Relaxed structures: CoPt3Cu3

Films of CoPt3Cu3 with (11-20) faces were cut to different thicknesses. Each has the bulk's composition, and bare surfaces. The in-plane lattice was held at the bulk's, and all atoms relaxed.

CoPt3Cu3 (R3m), spin-polarized, relaxed in r2SCAN:
{"group": "R3m", "cell": {"a": 2.676, "c": 45.306}, "sites": [["Co", "3a", 0, 0, 0.8553], ["Cu", "3a", 0, 0, 0.1444], ["Cu", "3a", 0, 0, 0.4341], ["Cu", "3a", 0, 0, 0.5659], ["Pt", "3a", 0, 0, 0.0001], ["Pt", "3a", 0, 0, 0.28], ["Pt", "3a", 0, 0, 0.7203]]}

The (11-20) surface of CoPt3Cu3 (R3m), 4.0 Å film, spin-polarized, relaxed in PBEsol:
21
Lattice="15.0033 -0.0083 0 -0.4705 4.5904 0 0 0 15.6596" pbc="T T F"
Pt 2.153 1.035 6.511
Pt 14.763 2.295 6.474
Pt 12.382 3.58 6.508
Cu 10.532 0.263 6.624
Cu 3.966 4.329 6.622
Cu 6.198 2.918 6.659
Co 8.38 1.6 6.786
Pt -0.001 0.009 7.83
Cu 6.374 0.6 7.83
Pt 12.566 1.269 7.83
Cu 4.204 2.024 7.83
Cu 10.357 2.619 7.83
Pt 1.958 3.335 7.83
Co 8.127 3.914 7.83
Co 8.38 1.6 8.874
Cu 10.532 0.263 9.035
Cu 6.198 2.918 9.001
Cu 3.966 4.329 9.038
Pt 2.153 1.035 9.149
Pt 14.763 2.295 9.186
Pt 12.382 3.58 9.152

The (11-20) surface of CoPt3Cu3 (R3m), 4.0 Å film, spin-polarized, relaxed in r2SCAN:
21
Lattice="15.1797 0.0026 0 -0.4727 4.6118 0 0 0 15.6596" pbc="T T F"
Pt 2.23 1.042 6.528
Pt -0.23 2.314 6.523
Pt 12.482 3.604 6.527
Cu 10.643 0.25 6.625
Cu 4.046 4.368 6.621
Co 8.488 1.605 6.744
Cu 6.24 2.955 6.652
Pt -0.002 0.005 7.83
Cu 6.462 0.646 7.83
Pt 12.688 1.278 7.83
Cu 4.272 2.057 7.83
Cu 10.458 2.595 7.83
Pt 2.025 3.363 7.83
Co 8.19 3.922 7.83
Co 8.488 1.605 8.915
Cu 10.643 0.25 9.034
Cu 6.24 2.955 9.008
Cu 4.046 4.368 9.038
Pt 2.23 1.042 9.132
Pt -0.23 2.314 9.137
Pt 12.482 3.604 9.133

The (11-20) surface of CoPt3Cu3 (R3m), 5.3 Å film, spin-polarized, relaxed in PBEsol:
28
Lattice="15.0033 -0.0083 0 -0.4705 4.5904 0 0 0 16.9895" pbc="T T F"
Pt -0.236 2.315 6.425
Pt 2.183 0.959 6.471
Pt 12.357 3.659 6.473
Cu 10.541 0.355 6.713
Cu 3.963 4.236 6.702
Cu 6.193 2.891 6.782
Co 8.369 1.618 6.969
Pt 0 0.02 7.718
Cu 6.371 0.565 7.794
Pt 12.609 1.363 7.751
Cu 4.19 1.923 7.776
Cu 10.356 2.699 7.774
Pt 1.922 3.247 7.763
Co 8.144 3.937 7.817
Cu 10.592 0.404 9.216
Pt 2.157 0.952 9.227
Co 8.379 1.642 9.173
Cu 6.135 2.86 9.195
Pt 12.374 3.658 9.238
Cu 3.954 4.218 9.214
Pt -0.235 2.316 9.272
Co 8.133 3.914 10.021
Cu 6.428 0.596 10.207
Cu 4.198 1.941 10.287
Cu 10.306 2.65 10.276
Pt 12.593 1.364 10.517
Pt 1.948 3.254 10.519
Pt 0 0.019 10.564

The (11-20) surface of CoPt3Cu3 (R3m), 5.3 Å film, spin-polarized, relaxed in r2SCAN:
28
Lattice="15.1797 0.0026 0 -0.4727 4.6118 0 0 0 16.9895" pbc="T T F"
Pt -0.231 2.311 6.418
Pt 2.209 0.962 6.461
Pt 12.508 3.664 6.462
Cu 10.683 0.325 6.724
Cu 4 4.282 6.714
Cu 6.239 2.959 6.795
Co 8.479 1.649 6.888
Pt 0.003 0.007 7.704
Cu 6.433 0.635 7.771
Pt 12.765 1.355 7.751
Cu 4.227 1.956 7.77
Cu 10.499 2.678 7.761
Pt 1.949 3.261 7.757
Co 8.242 3.949 7.849
Co 8.478 1.643 9.14
Cu 10.735 0.372 9.229
Pt 2.186 0.955 9.233
Cu 6.197 2.941 9.218
Pt 12.529 3.661 9.238
Cu 3.991 4.262 9.22
Pt -0.234 2.313 9.285
Co 8.243 3.955 10.101
Cu 6.475 0.653 10.195
Cu 4.237 1.976 10.276
Cu 10.446 2.631 10.266
Pt 12.744 1.358 10.527
Pt 1.973 3.268 10.528
Pt 0.006 0.005 10.571

The (11-20) surface of CoPt3Cu3 (R3m), 6.6 Å film, spin-polarized, relaxed in PBEsol:
35
Lattice="15.0033 -0.0083 0 -0.4705 4.5904 0 0 0 18.3193" pbc="T T F"
Pt 14.764 2.301 6.449
Pt 2.215 1.003 6.506
Pt 12.32 3.611 6.505
Cu 10.486 0.282 6.711
Cu 4.017 4.298 6.696
Cu 6.228 2.941 6.775
Co 8.347 1.588 6.949
Pt -0.001 0.015 7.684
Pt 12.565 1.313 7.729
Pt 1.96 3.296 7.732
Cu 4.238 1.978 7.812
Cu 10.31 2.64 7.83
Cu 6.386 0.598 7.894
Co 8.13 3.921 7.965
Cu 10.538 0.379 9.16
Pt 2.21 0.999 9.16
Co 8.371 1.634 9.16
Pt -0.237 2.308 9.16
Cu 6.16 2.882 9.16
Pt 12.335 3.618 9.16
Cu 3.987 4.213 9.16
Cu 6.386 0.598 10.425
Co 8.13 3.921 10.355
Cu 4.238 1.978 10.507
Cu 10.31 2.64 10.489
Pt -0.001 0.015 10.635
Pt 12.565 1.313 10.59
Pt 1.96 3.296 10.587
Co 8.347 1.588 11.37
Cu 6.228 2.941 11.545
Cu 10.486 0.282 11.608
Cu 4.017 4.298 11.624
Pt 2.215 1.003 11.813
Pt 12.32 3.611 11.814
Pt 14.764 2.301 11.87

The (11-20) surface of CoPt3Cu3 (R3m), 6.6 Å film, spin-polarized, relaxed in r2SCAN (doubtful):
35
Lattice="15.1797 0.0026 0 -0.4727 4.6118 0 0 0 18.3193" pbc="T T F"
Pt 2.265 1.012 6.494
Pt -0.229 2.312 6.457
Pt 12.464 3.617 6.515
Cu 10.63 0.27 6.711
Cu 4.066 4.336 6.695
Cu 6.267 2.974 6.775
Co 8.443 1.608 6.907
Pt 0.012 0.013 7.668
Pt 12.724 1.306 7.723
Pt 1.995 3.318 7.715
Cu 4.276 2.002 7.807
Cu 10.436 2.631 7.824
Cu 6.45 0.633 7.89
Co 8.219 3.95 7.938
Cu 10.675 0.377 9.16
Pt 2.245 1.008 9.16
Co 8.46 1.653 9.16
Pt -0.224 2.328 9.16
Cu 6.203 2.936 9.16
Pt 12.478 3.619 9.16
Cu 4.025 4.25 9.16
Cu 6.45 0.633 10.429
Co 8.219 3.95 10.382
Cu 4.276 2.002 10.512
Cu 10.436 2.631 10.495
Pt 12.724 1.306 10.596
Pt 1.995 3.318 10.604
Pt 0.012 0.013 10.651
Co 8.443 1.608 11.413
Cu 6.267 2.974 11.545
Cu 10.63 0.27 11.609
Cu 4.066 4.336 11.625
Pt 2.265 1.012 11.825
Pt 12.464 3.617 11.804
Pt -0.229 2.312 11.862
